Relaxed structures: TlInSe2

In TlInSe2, one In atom in 8 was replaced by Zn or Sn. All runs used one cell of 32 atoms, in which the atoms and the lattice relaxed.

Zn substituting for In in TlInSe2 (I4/mcm), 1 in 8, relaxed in r2SCAN (VASP):
{"group": "I-4m2", "cell": {"a": 11.407, "c": 13.77}, "sites": [["In", "2a", 0, 0, 0], ["In", "2b", 0, 0, 0.5], ["In", "2c", 0, 0.5, 0.25], ["In", "4e", 0, 0, 0.25], ["In", "4f", 0, 0.5, 0.5047], ["Se", "8i", 0, 0.1732, 0.8753], ["Se", "8i", 0, 0.1733, 0.3749], ["Se", "8i", 0, 0.328, 0.1232], ["Se", "8i", 0, 0.3309, 0.632], ["Tl", "8g", 0.246, 0.246, 0.5], ["Tl", "8h", 0.24, 0.26, 0.75], ["Zn", "2d", 0, 0.5, 0.75]]}

Zn substituting for In in TlInSe2 (I4/mcm), 1 in 8, relaxed in PBEsol (Quantum ESPRESSO):
{"group": "I-4m2", "cell": {"a": 11.087, "c": 13.56}, "sites": [["In", "2a", 0, 0, 0], ["In", "2b", 0, 0, 0.5], ["In", "2c", 0, 0.5, 0.25], ["In", "4e", 0, 0, 0.2497], ["In", "4f", 0, 0.5, 0.5054], ["Se", "8i", 0, 0.1796, 0.3747], ["Se", "8i", 0, 0.1797, 0.8754], ["Se", "8i", 0, 0.3219, 0.1232], ["Se", "8i", 0, 0.325, 0.6327], ["Tl", "8g", 0.2465, 0.2465, 0.5], ["Tl", "8h", 0.2435, 0.2565, 0.75], ["Zn", "2d", 0, 0.5, 0.75]]}

Zn substituting for In in TlInSe2 (I4/mcm), 1 in 8, relaxed in LDA (CP2K):
{"group": "I-4m2", "cell": {"a": 11.026, "c": 13.477}, "sites": [["In", "2a", 0, 0, 0], ["In", "2b", 0, 0, 0.5], ["In", "2c", 0, 0.5, 0.25], ["In", "4e", 0, 0, 0.2498], ["In", "4f", 0, 0.5, 0.5055], ["Se", "8i", 0, 0.1803, 0.3748], ["Se", "8i", 0, 0.1803, 0.8754], ["Se", "8i", 0, 0.3214, 0.1231], ["Se", "8i", 0, 0.3247, 0.6332], ["Tl", "8g", 0.2465, 0.2465, 0.5], ["Tl", "8h", 0.2432, 0.2568, 0.75], ["Zn", "2d", 0, 0.5, 0.75]]}

Sn substituting for In in TlInSe2 (I4/mcm), 1 in 8, relaxed in r2SCAN (VASP):
{"group": "I-4m2", "cell": {"a": 11.558, "c": 13.869}, "sites": [["In", "2a", 0, 0, 0], ["In", "2b", 0, 0, 0.5], ["In", "2c", 0, 0.5, 0.25], ["In", "4e", 0, 0, 0.2495], ["In", "4f", 0, 0.5, 0.0021], ["Se", "8i", 0, 0.1707, 0.3751], ["Se", "8i", 0, 0.1711, 0.8752], ["Se", "8i", 0, 0.3253, 0.6189], ["Se", "8i", 0, 0.3286, 0.126], ["Sn", "2d", 0, 0.5, 0.75], ["Tl", "8g", 0.2488, 0.2488, 0.5], ["Tl", "8h", 0.2483, 0.2517, 0.25]]}

Sn substituting for In in TlInSe2 (I4/mcm), 1 in 8, relaxed in PBEsol (Quantum ESPRESSO):
{"group": "I-4m2", "cell": {"a": 11.221, "c": 13.657}, "sites": [["In", "2a", 0, 0, 0], ["In", "2b", 0, 0, 0.5], ["In", "2c", 0, 0.5, 0.25], ["In", "4e", 0, 0, 0.2495], ["In", "4f", 0, 0.5, 0.0017], ["Se", "8i", 0, 0.1771, 0.3753], ["Se", "8i", 0, 0.1776, 0.8754], ["Se", "8i", 0, 0.3189, 0.6195], ["Se", "8i", 0, 0.3222, 0.1256], ["Sn", "2d", 0, 0.5, 0.75], ["Tl", "8g", 0.2494, 0.2494, 0.5], ["Tl", "8h", 0.2485, 0.2515, 0.25]]}

Sn substituting for In in TlInSe2 (I4/mcm), 1 in 8, relaxed in LDA (CP2K):
{"group": "I-4m2", "cell": {"a": 11.171, "c": 13.549}, "sites": [["In", "2a", 0, 0, 0], ["In", "2b", 0, 0, 0.5], ["In", "2c", 0, 0.5, 0.25], ["In", "4e", 0, 0, 0.2496], ["In", "4f", 0, 0.5, 0.0017], ["Se", "8i", 0, 0.1778, 0.3754], ["Se", "8i", 0, 0.1781, 0.8754], ["Se", "8i", 0, 0.3196, 0.6212], ["Se", "8i", 0, 0.3217, 0.1254], ["Sn", "2d", 0, 0.5, 0.75], ["Tl", "8g", 0.2498, 0.2498, 0.5], ["Tl", "8h", 0.2485, 0.2515, 0.25]]}
